ScHf2NbO8 (I-4m2)

ScHf2NbO8 was derived from AlHf2NbO8 (I-4m2; itself made from ZrSiO4 by substitution) by replacing Al by Sc.

Method
We optimised the atoms and lattice with plane-wave HSE06 in VASP, keeping the symmetry. For comparison we relaxed it with r2SCAN (VASP) and the machine-learned potential MACE-MPA-0+D3(BJ).

Computing times, on virtual CPUs of a shared AMD EPYC server
Method | k-points | One run
HSE06 (VASP) | 3×3×3 | 7.5 min on 16 CPUs
r2SCAN (VASP) | 6×6×6 | 4.8 min on 2 CPUs
mBJ (VASP) | 6×6×6 | 28 min on 1 CPU
LMBJ (VASP) | 6×6×6 | 30 min on 1 CPU
RS-DDH (VASP) | 3×3×3 | 4.6 min on 16 CPUs
MACE-MPA-0+D3(BJ) | n/a | under 1 s on 1 CPU
One run is the wall time to compute the 12-atom cell from scratch, at fixed geometry with those k-points, plus any analysis of its bands, orbitals and charges, which differs between methods. One run of RS-DDH (VASP) leaves out the run for its permittivity. Semilocal runs correct the energies, forces and stresses of HSE06 (VASP) for a coarse k-mesh, and a single run's time leaves them out.

A machine-learned potential finds that this structure, once disturbed, distorts and gains at least 223 meV per atom. The HSE06 k-mesh is coarse, which can put its gap about 0.05 eV off.

Structure
The crystal is tetragonal (I-4m2). Its primitive cell in POSCAR format:
ScHf2NbO8
1.0
3.3961 -3.3961 3.3254
-3.3961 3.3961 3.3254
-3.3961 -3.3961 -3.3254
O Sc Nb Hf
8 1 1 2
Direct
0.089 0.2877 0.8014
0.0649 0.7618 0.6969
0.0649 0.368 0.3031
0.4863 0.2877 0.1986
0.7123 0.5137 0.8014
0.632 0.9351 0.6969
0.2382 0.9351 0.3031
0.7123 0.911 0.1986
0.5 0.5 0
0.25 0.75 0.5
0 0 0
0.75 0.25 0.5

Properties
Property | HSE06 | r2SCAN | MACE-MPA-0+D3(BJ)
Band gap (eV) | 4.25 | 3.05 | n/a
Formation energy (eV/atom) | −3.221 | −3.361 | −3.215
Volume per atom (Å³) | 12.78 | 12.84 | 13.10
Harmonic-mean electron mass (m_e) | 1.099 | 1.151 | n/a

In HSE06 the gap is direct; the valence edge is mainly O p; the conduction edge is mainly Nb d and Hf d. LMBJ in the program VASP disagrees on the harmonic-mean electron mass, giving 1.481 m_e.

Stability
At 0 K, MACE-MPA-0+D3(BJ) finds it unstable, with imaginary vibration at the zone centre (down to 107i cm⁻¹).